Relaxed structures: RuIrNi2Al4

Films of RuIrNi2Al4 with (11-20) faces were cut to different thicknesses. Each has the bulk's composition, and bare surfaces. Indices refer to the conventional cell of the ordered crystal (R-3m). On the cubic axes of the simpler crystal in which Ru and Ir aren't told apart, (11-20) is of the type {110}. The in-plane lattice was held at the bulk's, and all atoms relaxed.

RuIrNi2Al4 (R-3m), relaxed in r2SCAN:
{"group": "R-3m", "cell": {"a": 4.15, "c": 20.341}, "sites": [["Al", "6c", 0, 0, 0.1241], ["Al", "6c", 0, 0, 0.3742], ["Ir", "3b", 0, 0, 0.5], ["Ni", "6c", 0, 0, 0.2498], ["Ru", "3a", 0, 0, 0]]}

RuIrNi2Al4 (R-3m), relaxed in PBEsol:
{"group": "R-3m", "cell": {"a": 4.146, "c": 20.321}, "sites": [["Al", "6c", 0, 0, 0.1241], ["Al", "6c", 0, 0, 0.3741], ["Ir", "3b", 0, 0, 0.5], ["Ni", "6c", 0, 0, 0.2497], ["Ru", "3a", 0, 0, 0]]}

The (11-20) surface of RuIrNi2Al4 (R-3m), 4.1 Å film, relaxed in r2SCAN:
16
Lattice="7.1911 0.0001 0 -2.3947 6.7768 0 0 0 15.0729" pbc="T T F"
Al 5.998 0.844 6.458
Al 3.579 2.555 6.455
Al 1.218 4.222 6.455
Al -1.202 5.933 6.458
Ir 3.596 0 6.554
Ni 1.194 1.682 6.603
Ru -1.197 3.388 6.57
Ni 3.603 5.095 6.603
Ru 0 0 8.503
Ni 4.8 1.706 8.47
Ir 2.398 3.388 8.519
Ni -0.004 5.071 8.47
Al 2.415 0.834 8.618
Al -0.004 2.545 8.615
Al 4.801 4.232 8.615
Al 2.382 5.943 8.618

The (11-20) surface of RuIrNi2Al4 (R-3m), 4.1 Å film, relaxed in PBEsol:
16
Lattice="7.1839 0 0 -2.3923 6.7702 0 0 0 15.0729" pbc="T T F"
Al 5.983 0.851 6.418
Al 3.584 2.548 6.424
Al 1.207 4.222 6.424
Al -1.192 5.919 6.418
Ir 3.592 0 6.583
Ni 1.191 1.685 6.614
Ru -1.196 3.385 6.612
Ni 3.6 5.085 6.614
Ru 0 0 8.461
Ni 4.796 1.7 8.459
Ir 2.396 3.385 8.49
Ni -0.005 5.07 8.459
Al 2.404 0.837 8.648
Al 2.388 5.933 8.648
Al 0.004 2.534 8.655
Al 4.787 4.236 8.655

The (11-20) surface of RuIrNi2Al4 (R-3m), 6.2 Å film, relaxed in r2SCAN:
24
Lattice="7.1911 0.0001 0 -2.3947 6.7768 0 0 0 17.1457" pbc="T T F"
Al 6 0.848 6.447
Al 3.598 2.546 6.417
Al 1.199 4.23 6.417
Al -1.203 5.929 6.447
Ru -1.197 3.388 6.544
Ir 3.596 0 6.579
Ni 1.204 1.698 6.643
Ni 3.592 5.079 6.643
Ru 0 0 8.573
Al 2.404 0.826 8.573
Ni 4.789 1.713 8.573
Al -0.046 2.561 8.573
Ir 2.398 3.388 8.573
Al 4.843 4.216 8.573
Ni 0.007 5.064 8.573
Al 2.392 5.951 8.573
Ni 1.204 1.698 10.502
Ni 3.592 5.079 10.502
Ir 3.596 0 10.567
Ru -1.197 3.388 10.602
Al 6 0.848 10.699
Al 3.598 2.546 10.729
Al 1.199 4.23 10.729
Al -1.203 5.929 10.699

The (11-20) surface of RuIrNi2Al4 (R-3m), 6.2 Å film, relaxed in PBEsol:
24
Lattice="7.1839 0 0 -2.3923 6.7702 0 0 0 17.1457" pbc="T T F"
Al 5.994 0.849 6.443
Al 3.596 2.544 6.412
Al 1.196 4.226 6.412
Al -1.202 5.922 6.443
Ru -1.196 3.385 6.549
Ir 3.592 0 6.578
Ni 1.204 1.697 6.648
Ni 3.588 5.073 6.648
Ru 0 0 8.573
Al 2.403 0.824 8.573
Ni 4.782 1.71 8.573
Al -0.047 2.558 8.573
Ir 2.396 3.385 8.573
Al 4.838 4.212 8.573
Ni 0.01 5.061 8.573
Al 2.389 5.946 8.573
Ni 1.204 1.697 10.497
Ni 3.588 5.073 10.497
Ir 3.592 0 10.567
Ru -1.196 3.385 10.597
Al 5.994 0.849 10.703
Al 3.596 2.544 10.734
Al 1.196 4.226 10.734
Al -1.202 5.922 10.703

The (11-20) surface of RuIrNi2Al4 (R-3m), 8.3 Å film, relaxed in r2SCAN:
32
Lattice="7.1911 0.0001 0 -2.3947 6.7768 0 0 0 19.2186" pbc="T T F"
Al 5.997 0.849 6.414
Al 3.601 2.544 6.388
Al 1.195 4.233 6.388
Al -1.201 5.928 6.414
Ir 3.596 0 6.572
Ni 1.205 1.701 6.641
Ru -1.197 3.388 6.578
Ni 3.591 5.075 6.641
Ru 0 0 8.569
Al 2.401 0.828 8.558
Ni 4.789 1.705 8.612
Al -0.029 2.548 8.572
Ir 2.398 3.388 8.592
Al 4.825 4.229 8.572
Ni 0.008 5.072 8.612
Al 2.395 5.948 8.558
Ir 3.596 0 10.626
Al 6.023 0.84 10.646
Ni 1.205 1.684 10.607
Ru -1.197 3.388 10.65
Ni 3.591 5.093 10.607
Al -1.226 5.936 10.646
Al 3.593 2.56 10.661
Al 1.204 4.217 10.661
Ru 0 0 12.641
Ni 4.788 1.687 12.577
Ir 2.398 3.388 12.647
Ni 0.008 5.09 12.577
Al 2.393 0.845 12.831
Al -0.004 2.54 12.805
Al 4.8 4.237 12.805
Al 2.404 5.932 12.831

The (11-20) surface of RuIrNi2Al4 (R-3m), 8.3 Å film, relaxed in PBEsol:
32
Lattice="7.1839 0 0 -2.3923 6.7702 0 0 0 19.2186" pbc="T T F"
Al 5.991 0.851 6.406
Al 3.601 2.541 6.38
Al 1.191 4.229 6.38
Al -1.199 5.919 6.406
Ir 3.592 0 6.578
Ni 1.205 1.701 6.649
Ru -1.196 3.385 6.588
Ni 3.587 5.069 6.649
Ru 0 0 8.559
Al 2.399 0.826 8.567
Ni 4.782 1.702 8.612
Al -0.031 2.546 8.582
Ir 2.396 3.385 8.582
Al 4.822 4.224 8.582
Ni 0.009 5.068 8.612
Al 2.392 5.944 8.567
Ir 3.592 0 10.637
Al 6.018 0.839 10.636
Ni 1.206 1.683 10.607
Ni 3.586 5.088 10.607
Al -1.227 5.931 10.636
Al 3.589 2.559 10.652
Ru -1.196 3.385 10.66
Al 1.203 4.211 10.652
Ru 0 0 12.63
Ni 4.783 1.684 12.57
Ir 2.396 3.385 12.641
Ni 0.009 5.086 12.57
Al 2.387 0.844 12.839
Al -0.003 2.534 12.813
Al 4.795 4.236 12.813
Al 2.405 5.926 12.839

The (11-20) surface of RuIrNi2Al4 (R-3m), 10.4 Å film, relaxed in r2SCAN:
40
Lattice="7.1911 0.0001 0 -2.3947 6.7768 0 0 0 21.2914" pbc="T T F"
Al 6.003 0.845 6.415
Al 3.595 2.548 6.375
Al 1.202 4.229 6.375
Al -1.206 5.932 6.415
Ir 3.596 0 6.568
Ni 1.206 1.696 6.642
Ru -1.197 3.388 6.571
Ni 3.59 5.081 6.642
Al 2.397 0.832 8.55
Al 2.399 5.945 8.55
Ru 0 0 8.6
Ni 4.788 1.7 8.607
Al -0.024 2.546 8.555
Ir 2.398 3.388 8.6
Al 4.821 4.231 8.555
Ni 0.009 5.077 8.607
Ir 3.596 0 10.646
Al 6.007 0.854 10.646
Ni 1.207 1.693 10.646
Al 3.609 2.552 10.646
Ru -1.197 3.388 10.646
Al 1.188 4.225 10.646
Ni 3.589 5.084 10.646
Al -1.211 5.923 10.646
Ru 0 0 12.691
Al 2.397 0.832 12.742
Ni 4.788 1.7 12.684
Al -0.024 2.546 12.737
Ir 2.398 3.388 12.692
Al 4.821 4.231 12.737
Ni 0.009 5.077 12.684
Al 2.399 5.945 12.742
Ni 1.206 1.696 14.65
Ni 3.59 5.081 14.65
Ir 3.596 0 14.723
Ru -1.197 3.388 14.72
Al 6.003 0.845 14.877
Al 3.595 2.548 14.917
Al 1.202 4.229 14.917
Al -1.206 5.932 14.877

The (11-20) surface of RuIrNi2Al4 (R-3m), 10.4 Å film, relaxed in PBEsol:
40
Lattice="7.1839 0 0 -2.3923 6.7702 0 0 0 21.2914" pbc="T T F"
Al 5.996 0.847 6.412
Al 3.595 2.545 6.372
Al 1.197 4.225 6.372
Al -1.205 5.923 6.412
Ir 3.592 0 6.574
Ni 1.205 1.696 6.649
Ru -1.196 3.385 6.583
Ni 3.586 5.075 6.649
Ru 0 0 8.596
Al 2.395 0.83 8.556
Ni 4.782 1.698 8.61
Al -0.024 2.542 8.563
Ir 2.396 3.385 8.596
Al 4.815 4.228 8.563
Ni 0.01 5.072 8.61
Al 2.397 5.94 8.556
Ir 3.592 0 10.646
Al 6.004 0.852 10.646
Ni 1.207 1.691 10.646
Al 3.604 2.55 10.646
Ru -1.196 3.385 10.646
Al 1.188 4.22 10.646
Ni 3.585 5.079 10.646
Al -1.212 5.918 10.646
Ru 0 0 12.695
Al 2.395 0.83 12.735
Ni 4.782 1.698 12.681
Al -0.024 2.542 12.728
Ir 2.396 3.385 12.695
Al 4.815 4.228 12.728
Ni 0.01 5.072 12.681
Al 2.397 5.94 12.735
Ni 1.205 1.696 14.642
Ni 3.586 5.075 14.642
Ir 3.592 0 14.718
Ru -1.196 3.385 14.709
Al 5.996 0.847 14.88
Al 3.595 2.545 14.92
Al 1.197 4.225 14.92
Al -1.205 5.923 14.88
